Crystal record: BaNbAuAs2 (I-4m2)

This crystal was derived from BaNbNiAs2 (I-4m2) by replacing Ni by Au.

How was it computed?
We optimised the atoms and lattice with plane-wave r2SCAN in our DFT code, keeping the symmetry. For comparison we relaxed it with PBEsol (our DFT code).

Computing times, on virtual CPUs of a shared AMD EPYC server
Method | k-points | One run
r2SCAN (our DFT code) | 10×10×10 | 1.8 min on 1 CPU
PBEsol (our DFT code) | 10×10×10 | 59 s on 1 CPU
r2SCAN-L (VASP) | 10×10×10 | not given
rSCAN (VASP) | 10×10×10 | not given
HSE06 (our DFT code) | 8×8×8 | 70 s on 8 CPUs
PBEsol+DMFT (w2dynamics) | 8×8×8 | not given
One run is the wall time to compute the 5-atom cell from scratch, at fixed geometry with those k-points, plus any analysis of its bands, orbitals and charges, which differs between methods. DMFT's k-points and times are for primitive cells, which can have fewer atoms, and one run covers its bands and all the iterations of its loop.

The plasma energy is the unscreened one, from the bands' slopes on the Fermi surface, which was sampled on a fine grid of its own, and not on the k-mesh. It is not the plasmon's energy, which is shifted by transitions between bands. Among metals that have been measured, Drude fits to optical data mostly come within 10% of such values for simple and noble metals. They are up to about 40% lower for transition metals and their compounds, and lower still for strongly correlated ones. The mean over directions is a root mean square. Spin-orbit coupling can matter with Au: in tests on metals with 5d elements, it lowered the plasma energy by 5% typically and 17% at most. The product ρλ of resistivity and mean free path follows from the Fermi surface alone, which was sampled on a fine grid of its own, and not on the k-mesh. It assumes one mean free path λ for all electrons, and gives neither ρ nor λ by itself. The smaller it is, the less resistivity a thin film's or wire's surfaces add. As a guide to real films it is rough: among metals that have been measured, fits to resistivity against thickness match it for some, and are larger for most, at times tenfold. The mean over directions is a harmonic one, and can be far from the value in any one direction: here the values in the basal plane and along c differ by a factor of up to 1.7. Spin-orbit coupling can matter with Au: in tests on W and Pt, it raised ρλ by 10 to 25%.

Where are the atoms?
Tetragonal, I-4m2 (No. 119), with a = 4.221 Å, c = 13.589 Å
Au 2d (1/2, 0, 1/4)
As 4e (0, 0, 0.3634)
Nb 2c (0, 1/2, 1/4)
Ba 2a (0, 0, 0)

What is known of its stability?
At 0 K, PBEsol finds an imaginary vibration in a supercell of 320 atoms, which may only come from too few k-points.

What does the calculation predict?
Property | r2SCAN | PBEsol
Formation energy (eV/atom) | −0.714 | −0.618
Volume per atom (Å³) | 24.21 | 23.17
Drude plasma energy (mean over directions), in eV | 2.46 | 2.33
Resistivity times mean free path, ρλ (mean over directions), in 10⁻¹⁶ Ω m² | 21.2 | 23.4

It has no band gap in r2SCAN, and the states at the Fermi level are mainly Nb d. It has none in HSE06 either. Dynamical mean-field theory (PBEsol+DMFT in w2dynamics; U = 3 eV and J = 0.48 eV on Nb d; a static U of 2 eV on As p) describes the paramagnet at 600 K. Such results depend on U and J, and some true Mott insulators stay metals. The paramagnet is a Fermi liquid. It has a mass enhancement of 1.2 and no large unscreened d moment.